Relaxed structures: HfFeGe

Films of HfFeGe with (100) faces were cut to different thicknesses. Each has the bulk's composition, and bare surfaces. Indices refer to the conventional cell of the ordered crystal (I4/mmm). The in-plane lattice was held at the bulk's, and all atoms relaxed.

HfFeGe (I4/mmm), spin-polarized, relaxed in PBEsol (GPAW):
{"group": "I4/mmm", "cell": {"a": 3.744, "c": 13.117}, "sites": [["Fe", "4c", 0, 0.5, 0], ["Ge", "4e", 0, 0, 0.3777], ["Hf", "4e", 0, 0, 0.1646]]}

The (100) surface of HfFeGe (I4/mmm), 3.7 Å film, spin-polarized, relaxed in PBEsol (GPAW):
12
Lattice="13.1159 0 0 0 3.7441 0 0 0 14.872" pbc="T T F"
Ge 1.855 1.872 6.203
Ge 11.261 1.872 6.203
Fe 0 0 6.368
Hf 4.796 1.872 6.654
Hf 8.32 1.872 6.654
Fe 6.558 0 6.996
Fe 0 1.872 7.876
Hf 1.762 0 8.218
Hf 11.353 0 8.218
Fe 6.558 1.872 8.504
Ge 4.703 0 8.669
Ge 8.413 0 8.669

The (100) surface of HfFeGe (I4/mmm), 5.6 Å film, spin-polarized, relaxed in PBEsol (GPAW):
18
Lattice="13.1159 0 0 0 3.7441 0 0 0 16.744" pbc="T T F"
Hf 4.813 1.872 6.402
Hf 8.303 1.872 6.402
Fe 6.558 0 6.478
Ge 1.66 1.872 6.459
Ge 11.456 1.872 6.459
Fe 0 0 6.796
Hf 2.251 0 8.372
Ge 5.002 0 8.372
Ge 8.114 0 8.372
Hf 10.865 0 8.372
Fe 0 1.872 8.372
Fe 6.558 1.872 8.372
Fe 0 0 9.948
Fe 6.558 0 10.266
Ge 1.66 1.872 10.285
Hf 4.813 1.872 10.342
Hf 8.303 1.872 10.342
Ge 11.456 1.872 10.285

The (100) surface of HfFeGe (I4/mmm), 7.5 Å film, spin-polarized, relaxed in PBEsol (GPAW):
24
Lattice="13.1159 0 0 0 3.7441 0 0 0 18.6159" pbc="T T F"
Ge 1.643 1.872 6.241
Ge 11.473 1.872 6.241
Fe 0 0 6.487
Hf 4.826 1.872 6.618
Hf 8.29 1.872 6.618
Fe 6.558 0 6.777
Hf 2.216 0 8.149
Hf 10.9 0 8.149
Fe 0 1.872 8.134
Ge 4.971 0 8.614
Ge 8.145 0 8.614
Fe 6.558 1.872 8.677
Fe 0 0 9.939
Ge 1.587 1.872 10.001
Ge 11.529 1.872 10.001
Fe 6.558 0 10.482
Hf 4.342 1.872 10.467
Hf 8.774 1.872 10.467
Fe 0 1.872 11.839
Hf 1.732 0 11.998
Hf 11.384 0 11.998
Fe 6.558 1.872 12.129
Ge 4.915 0 12.375
Ge 8.201 0 12.375
